Relaxed structures: BaSrTi2O6

In BaSrTi2O6, one Ti atom in 8 was replaced by Ni or Nb. All runs used one cell of 40 atoms, in which the atoms and the lattice relaxed.

BaSrTi2O6 (Amm2), relaxed in r2SCAN (VASP):
{"group": "Amm2", "cell": {"a": 3.945, "b": 7.899, "c": 7.993}, "sites": [["Ba", "2b", 0.5, 0, 0.5389], ["O", "2a", 0, 0, 0.2797], ["O", "2a", 0, 0, 0.7844], ["O", "4d", 0, 0.2448, 0.0296], ["O", "4e", 0.5, 0.2488, 0.2817], ["Sr", "2b", 0.5, 0, 0.0437], ["Ti", "4d", 0, 0.2492, 0.7953]]}

Ni substituting for Ti in BaSrTi2O6 (Amm2), 1 in 8, relaxed in r2SCAN (VASP):
40
Lattice="0 7.8968 -0.0039 0 0.0037 -7.9034 -7.8621 3.9502 -3.9536" pbc="T T T"
O -3.935 3.976 -9.64
O -5.946 5.938 -9.608
Ti -3.917 5.895 -9.569
O -3.939 7.925 -9.587
Ti -3.931 9.833 -9.56
O -5.906 9.895 -9.619
O 0 1.95 -7.62
Ba -1.966 3.928 -7.596
Ba -5.928 3.973 -7.642
O -3.935 5.974 -7.644
O 0 5.967 -7.641
Sr -5.918 7.827 -7.622
Sr -1.945 7.897 -7.551
O -3.923 9.864 -7.646
O 0 0.086 -5.715
O -1.916 1.988 -5.654
O -5.907 5.946 -5.665
O -1.956 5.945 -5.665
O -3.927 7.923 -5.69
O -5.884 9.884 -5.657
Ni 0 1.969 -5.636
O -3.923 3.975 -5.633
O 0 3.951 -5.618
Ti 0 5.846 -5.6
Ti -3.931 5.883 -5.607
Ti -3.945 9.841 -5.619
O 0 2.048 -3.755
O -3.927 2.024 -3.691
Sr -1.944 3.877 -3.668
O -3.939 5.913 -3.692
O 0 5.905 -3.69
Ba -1.934 7.92 -3.692
Sr -5.917 3.947 -3.597
Ba -5.897 7.874 -3.647
O 0 0.02 -1.672
O -1.955 1.996 -1.712
O 0 3.967 -1.734
O -1.978 5.934 -1.704
Ti 0 5.885 -1.659
Ti 0 1.927 -1.609

Ni substituting for Ti in BaSrTi2O6 (Amm2), 1 in 8, relaxed in PBEsol (VASP):
40
Lattice="0 7.8402 0.0004 0 -0.0006 -7.8462 -7.8255 3.9198 -3.9229" pbc="T T T"
O -3.917 3.929 -9.563
O -5.917 5.884 -9.531
Ti -3.904 5.865 -9.506
O -3.92 7.85 -9.513
O -5.877 9.812 -9.538
Ti -3.913 9.779 -9.5
O 0 1.924 -7.553
Ba -5.895 3.941 -7.584
O -3.917 5.917 -7.576
O 0 5.913 -7.574
Sr -5.889 7.783 -7.57
O -3.905 9.783 -7.576
Ba -1.954 3.899 -7.542
Sr -1.937 7.848 -7.504
O 0 0.06 -5.671
O -1.908 1.965 -5.608
Ni 0 1.957 -5.6
O -3.905 3.93 -5.59
O 0 3.909 -5.568
Ti 0 5.826 -5.571
O -5.878 5.892 -5.615
Ti -3.913 5.859 -5.577
O -1.948 5.892 -5.615
O -3.908 7.85 -5.639
O -5.855 9.805 -5.608
Ti -3.922 9.786 -5.583
O -3.908 1.997 -3.653
O 0 2.03 -3.702
O -3.921 5.864 -3.653
O 0 5.861 -3.65
Ba -1.931 7.862 -3.661
Sr -5.888 3.928 -3.581
Sr -1.937 3.863 -3.647
Ba -5.872 7.82 -3.619
O 0 0.008 -1.662
O -1.948 1.972 -1.692
O 0 3.929 -1.712
O -1.97 5.885 -1.685
Ti 0 5.86 -1.656
Ti 0 1.932 -1.624

Nb substituting for Ti in BaSrTi2O6 (Amm2), 1 in 8, relaxed in r2SCAN (VASP):
40
Lattice="0 7.9449 -0.0034 0 0.0035 -7.947 -7.9359 3.9742 -3.9752" pbc="T T T"
Ti -3.968 1.99 -9.65
O -3.969 3.98 -9.68
Ti -3.945 5.963 -9.65
O -5.955 9.936 -9.652
O -5.952 5.963 -9.649
O -3.969 7.946 -9.62
O 0 1.964 -7.664
Ba -2.007 3.994 -7.681
O -3.97 5.994 -7.665
O 0 5.993 -7.662
Sr -2.021 7.919 -7.694
O -3.966 9.903 -7.663
Ba -5.929 3.957 -7.644
Sr -5.916 7.978 -7.634
O -1.984 1.989 -5.674
Nb 0 1.988 -5.676
O 0 3.977 -5.651
O -5.956 5.961 -5.677
Ti -3.968 5.961 -5.678
O -1.981 5.961 -5.677
Ti 0 5.96 -5.675
O 0 7.945 -5.704
O -3.966 7.951 -5.709
O -5.949 9.934 -5.678
Ti -3.991 9.933 -5.679
O -3.967 3.972 -5.645
O -3.966 2.019 -3.69
O 0 2.013 -3.686
Sr -5.915 3.945 -3.719
Sr -2.02 4.004 -3.659
O -3.97 5.929 -3.687
O 0 5.93 -3.694
Ba -2.007 7.928 -3.672
Ba -5.929 7.965 -3.709
O 0 0.003 -1.671
O -1.98 1.987 -1.701
Ti 0 1.987 -1.703
O 0 3.971 -1.733
O -1.987 5.96 -1.703
Ti 0 5.96 -1.7

Nb substituting for Ti in BaSrTi2O6 (Amm2), 1 in 8, relaxed in PBEsol (VASP):
40
Lattice="0 7.9019 -0.0033 0 0.0034 -7.9021 -7.8923 3.9526 -3.9527" pbc="T T T"
Ti -3.946 1.98 -9.595
O -3.947 3.958 -9.623
O -5.916 5.93 -9.596
Ti -3.924 5.931 -9.596
O -3.947 7.903 -9.567
O -5.922 9.881 -9.597
Sr -2.01 7.874 -7.652
O 0 1.955 -7.623
Ba -5.896 3.936 -7.6
Ba -1.996 3.973 -7.638
O -3.947 5.959 -7.623
O 0 5.957 -7.619
Sr -5.882 7.936 -7.59
O -3.945 9.852 -7.618
O -3.945 7.907 -5.674
O 0 7.9 -5.668
O -1.977 1.978 -5.643
Nb 0 1.978 -5.643
O -3.945 3.951 -5.615
O 0 3.958 -5.621
O -5.922 5.929 -5.645
Ti -3.946 5.929 -5.645
O -1.97 5.929 -5.645
Ti 0 5.929 -5.643
O -5.917 9.88 -5.646
Ti -3.968 9.88 -5.647
O -3.945 2.006 -3.67
O 0 2 -3.663
Sr -5.882 3.921 -3.699
O -3.947 5.899 -3.666
O 0 5.9 -3.671
Ba -5.896 7.922 -3.689
Ba -1.996 7.885 -3.651
Sr -2.01 3.984 -3.637
O 0 0.002 -1.663
O -1.97 1.976 -1.692
Ti 0 1.976 -1.692
O 0 3.95 -1.72
O -1.976 5.927 -1.694
Ti 0 5.927 -1.692
